Tetragonal BaRhCoSn2 from first principles

This crystal was modelled from BaRhIrSn2 (P4/nmm) by replacing Ir by Co.

Structure relaxed by r2SCAN in the program VASP. Also run on that structure: the hybrid HSE06 (our DFT code). Relaxed separately: PBEsol (VASP) and the machine-learned potential SevenNet-l3i5.

Computing times, on virtual CPUs of a shared AMD EPYC server
Method | k-points | One run
r2SCAN (VASP) | 6×6×3 | not given
PBEsol (VASP) | 6×6×3 | not given
HSE06 (our DFT code) | 6×6×3 | 68 s on 4 CPUs
HISS (our DFT code) | 6×6×3 | 76 s on 4 CPUs
SevenNet-l3i5 | n/a | under 1 s on 1 CPU
PBEsol+DMFT (w2dynamics) | 8×8×4 | not given
One run is the wall time to compute the 10-atom cell from scratch, at fixed geometry with those k-points, plus any analysis of its bands, orbitals and charges, which differs between methods. DMFT's k-points and times are for primitive cells, which can have fewer atoms, and one run covers its bands and all the iterations of its loop.

In a related crystal, the density of states at E_F still moved on a denser k-mesh. The properties listed below are for a state with no moment on Co. Optical values are for the mean permittivity over polarisations, from direct transitions, broadened by 0.1 eV or more, and lack excitons, local fields and phonons. They have a k-mesh of their own (10×10×6), which can leave them a few per cent off. Free electrons have Gaussian fillings of 0.2 eV here, and an assumed damping of 0.1 eV. In tests on known metals, the reflectance of orange or red light was typically 5 points off, but up to 30 in coloured ones such as copper and gold. In tests on known crystals, the index and extinction at 193 nm were typically 0.1 off, and at times 0.6. HSE06 tends to make a metal's bands too wide and its moments too large, so a GGA is often nearer to measurement. The density of states is a broadened average over interpolated bands, and can be 20% or more from the value at the Fermi level itself.

The crystal is tetragonal (P4/nmm). Its primitive cell in fractional coordinates:
a, b, c = 4.605, 4.605, 10.557 Å; α, β, γ = 90°, 90°, 90°
Rh 0 0 0
Rh 0.5 0.5 0
Sn 0 0 0.5
Sn 0.5 0.5 0.5
Sn 0.5 0 0.8709
Sn 0 0.5 0.1291
Ba 0.5 0 0.2463
Ba 0 0.5 0.7537
Co 0.5 0 0.6216
Co 0 0.5 0.3784

Property | Method and value
Formation energy (eV/atom) | r2SCAN gives −0.330, PBEsol gives −0.387, SevenNet-l3i5 gives −0.380
Volume per atom (Å³) | r2SCAN gives 22.39, PBEsol gives 21.65, SevenNet-l3i5 gives 22.76
Reflectance at 589 nm (%) | r2SCAN gives 52.1, PBEsol gives 53.1
Refractive index at 589 nm | r2SCAN gives 2.49, PBEsol gives 2.48
Extinction coefficient at 193 nm | r2SCAN gives 1.84, PBEsol gives 1.93
Bulk modulus (GPa) | SevenNet-l3i5 gives 80
Density of states at E_F (states/eV per atom) | r2SCAN gives 0.78, HSE06 gives 0.49, PBEsol gives 0.79

It has no band gap in r2SCAN. It has none in HSE06 or HISS either. Dynamical mean-field theory (PBEsol+DMFT in w2dynamics; U = 7.3 eV and J = 0.88 eV on Co d; U = 4.5 eV and J = 0.67 eV on Rh d) describes the paramagnet at 600 K. Such results depend on U and J. The paramagnet is a Fermi liquid. It has a mass enhancement of 1.4 and no large unscreened d moment.

At 0 K, SevenNet-l3i5 finds no imaginary vibration in a supercell of 40 atoms.